Relaxed structures: CaSbN

In CaSbN, a fraction x of the Ca atoms was replaced by Sr. Every composition used one cell of 12 atoms with 4 of these sites, and the atoms and the lattice relaxed.

CaSbN (P21/m), relaxed in r2SCAN (our DFT code):
{"group": "P2_1/m", "cell": {"a": 4.947, "b": 4.336, "c": 5.802, "beta": 91.6}, "sites": [["Ca", "2e", 0.2449, 0.25, 0.438], ["N", "2e", 0.253, 0.75, 0.6148], ["Sb", "2e", 0.2899, 0.75, 0.9625]]}

CaSbN (P21/m), relaxed in GAM (VASP):
{"group": "P2_1/m", "cell": {"a": 5.063, "b": 4.393, "c": 5.935, "beta": 92.97}, "sites": [["Ca", "2e", 0.243, 0.25, 0.4389], ["N", "2e", 0.2555, 0.75, 0.6154], ["Sb", "2e", 0.2973, 0.75, 0.9553]]}

CaSbN (P21/m), relaxed in r2SCAN+D3(BJ)-ATM (our DFT code):
{"group": "P2_1/m", "cell": {"a": 4.919, "b": 4.317, "c": 5.763, "beta": 91.28}, "sites": [["Ca", "2e", 0.2452, 0.25, 0.4377], ["N", "2e", 0.2523, 0.75, 0.6151], ["Sb", "2e", 0.2879, 0.75, 0.9643]]}

SrCa3Sb4N4 (Cm), relaxed in PBEsol (our DFT code):
{"group": "Cm", "cell": {"a": 9.992, "b": 8.653, "c": 7.544, "beta": 129.69}, "sites": [["Ca", "2a", 0.2223, 0, 0.4401], ["Ca", "4b", 0.0305, 0.2508, 0.5654], ["N", "2a", 0.4361, 0, 0.3854], ["N", "2a", 0.455, 0.5, 0.3881], ["N", "4b", 0.3078, 0.2444, 0.6168], ["Sb", "2a", 0.2784, 0, 0.037], ["Sb", "2a", 0.295, 0.5, 0.0391], ["Sb", "4b", 0.461, 0.2465, 0.9622], ["Sr", "2a", 0.2145, 0.5, 0.4215]]}

SrCa3Sb4N4 (Cm), relaxed in HSE06 (our DFT code):
{"group": "Cm", "cell": {"a": 10.105, "b": 8.665, "c": 7.58, "beta": 128.9}, "sites": [["Ca", "2a", 0.2232, 0, 0.4405], ["Ca", "4b", 0.0295, 0.2509, 0.5649], ["N", "2a", 0.4353, 0, 0.3809], ["N", "2a", 0.4542, 0.5, 0.3839], ["N", "4b", 0.309, 0.2447, 0.6214], ["Sb", "2a", 0.2861, 0, 0.0397], ["Sb", "2a", 0.3008, 0.5, 0.0418], ["Sb", "4b", 0.4539, 0.2464, 0.9597], ["Sr", "2a", 0.2156, 0.5, 0.421]]}

SrCaSb2N2 (Pm), relaxed in r2SCAN (our DFT code):
{"group": "Pm", "cell": {"a": 5.241, "b": 4.36, "c": 5.924, "beta": 94.05}, "sites": [["Ca", "1a", 0.2409, 0, 0.427], ["N", "1a", 0.751, 0, 0.3796], ["N", "1b", 0.26, 0.5, 0.6113], ["Sb", "1a", 0.6893, 0, 0.0436], ["Sb", "1b", 0.2978, 0.5, 0.9548], ["Sr", "1b", 0.761, 0.5, 0.5837]]}

SrCaSb2N2 (Pm), relaxed in PBEsol (our DFT code):
{"group": "Pm", "cell": {"a": 5.15, "b": 4.332, "c": 5.864, "beta": 93.02}, "sites": [["Ca", "1a", 0.2434, 0, 0.4288], ["N", "1a", 0.7511, 0, 0.3803], ["N", "1b", 0.2579, 0.5, 0.6113], ["Sb", "1a", 0.6976, 0, 0.0404], ["Sb", "1b", 0.2909, 0.5, 0.9579], ["Sr", "1b", 0.7591, 0.5, 0.5813]]}

SrCaSb2N2 (Pm), relaxed in GAM (VASP):
{"group": "Pm", "cell": {"a": 5.386, "b": 4.406, "c": 6.047, "beta": 95.37}, "sites": [["Ca", "1a", 0.2343, 0, 0.4279], ["N", "1a", 0.7533, 0, 0.3789], ["N", "1b", 0.2615, 0.5, 0.6111], ["Sb", "1a", 0.6862, 0, 0.0498], ["Sb", "1b", 0.3034, 0.5, 0.9476], ["Sr", "1b", 0.7613, 0.5, 0.5847]]}

SrCaSb2N2 (Pm), relaxed in r2SCAN+D3(BJ)-ATM (our DFT code):
{"group": "Pm", "cell": {"a": 5.206, "b": 4.343, "c": 5.889, "beta": 93.66}, "sites": [["Ca", "1a", 0.2416, 0, 0.4268], ["N", "1a", 0.7517, 0, 0.379], ["N", "1b", 0.2593, 0.5, 0.6121], ["Sb", "1a", 0.6909, 0, 0.0419], ["Sb", "1b", 0.2958, 0.5, 0.9569], ["Sr", "1b", 0.7606, 0.5, 0.5833]]}

SrCaSb2N2 (Pm), relaxed in HSE06 (our DFT code):
{"group": "Pm", "cell": {"a": 5.218, "b": 4.328, "c": 5.965, "beta": 94.14}, "sites": [["Ca", "1a", 0.2412, 0, 0.4287], ["N", "1a", 0.749, 0, 0.376], ["N", "1b", 0.2605, 0.5, 0.6151], ["Sb", "1a", 0.6883, 0, 0.043], ["Sb", "1b", 0.3001, 0.5, 0.9549], ["Sr", "1b", 0.761, 0.5, 0.5823]]}

Sr3CaSb4N4 (Cm), relaxed in PBEsol (our DFT code):
{"group": "Cm", "cell": {"a": 10.486, "b": 8.727, "c": 7.627, "beta": 129.21}, "sites": [["Ca", "2a", 0.2818, 0, 0.5688], ["N", "2a", 0.046, 0.5, 0.6158], ["N", "2a", 0.0678, 0, 0.6194], ["N", "4b", 0.1976, 0.2444, 0.3869], ["Sb", "2a", 0.1915, 0.5, 0.9549], ["Sb", "2a", 0.209, 0, 0.9569], ["Sb", "4b", 0.0476, 0.2452, 0.0456], ["Sr", "2a", 0.2885, 0.5, 0.5899], ["Sr", "4b", 0.4625, 0.2515, 0.4148]]}

Sr3CaSb4N4 (Cm), relaxed in HSE06 (our DFT code):
{"group": "Cm", "cell": {"a": 10.624, "b": 8.709, "c": 7.669, "beta": 128.48}, "sites": [["Ca", "2a", 0.281, 0, 0.5683], ["N", "2a", 0.047, 0.5, 0.6199], ["N", "2a", 0.0687, 0, 0.6238], ["N", "4b", 0.1969, 0.2447, 0.3828], ["Sb", "2a", 0.1868, 0.5, 0.9522], ["Sb", "2a", 0.2032, 0, 0.9542], ["Sb", "4b", 0.053, 0.2452, 0.0484], ["Sr", "2a", 0.2878, 0.5, 0.591], ["Sr", "4b", 0.463, 0.2516, 0.414]]}

SrSbN (P21/m), relaxed in r2SCAN (our DFT code):
{"group": "P2_1/m", "cell": {"a": 5.457, "b": 4.417, "c": 6.036, "beta": 96.2}, "sites": [["N", "2e", 0.2598, 0.75, 0.6148], ["Sb", "2e", 0.3139, 0.75, 0.9486], ["Sr", "2e", 0.2361, 0.25, 0.4078]]}

SrSbN (P21/m), relaxed in PBEsol (our DFT code):
{"group": "P2_1/m", "cell": {"a": 5.367, "b": 4.381, "c": 5.976, "beta": 95.29}, "sites": [["N", "2e", 0.2583, 0.75, 0.6145], ["Sb", "2e", 0.3086, 0.75, 0.9515], ["Sr", "2e", 0.2378, 0.25, 0.4092]]}

SrSbN (P21/m), relaxed in GAM (VASP):
{"group": "P2_1/m", "cell": {"a": 5.591, "b": 4.476, "c": 6.143, "beta": 96.91}, "sites": [["N", "2e", 0.2612, 0.75, 0.6156], ["Sb", "2e", 0.3167, 0.75, 0.9431], ["Sr", "2e", 0.2347, 0.25, 0.4085]]}

SrSbN (P21/m), relaxed in r2SCAN+D3(BJ)-ATM (our DFT code):
{"group": "P2_1/m", "cell": {"a": 5.421, "b": 4.398, "c": 6.003, "beta": 95.87}, "sites": [["N", "2e", 0.259, 0.75, 0.6156], ["Sb", "2e", 0.3124, 0.75, 0.9504], ["Sr", "2e", 0.2365, 0.25, 0.4079]]}

SrSbN (P21/m), relaxed in HSE06 (our DFT code):
{"group": "P2_1/m", "cell": {"a": 5.435, "b": 4.372, "c": 6.076, "beta": 96.2}, "sites": [["N", "2e", 0.2606, 0.75, 0.6189], ["Sb", "2e", 0.3152, 0.75, 0.9492], ["Sr", "2e", 0.2362, 0.25, 0.4093]]}
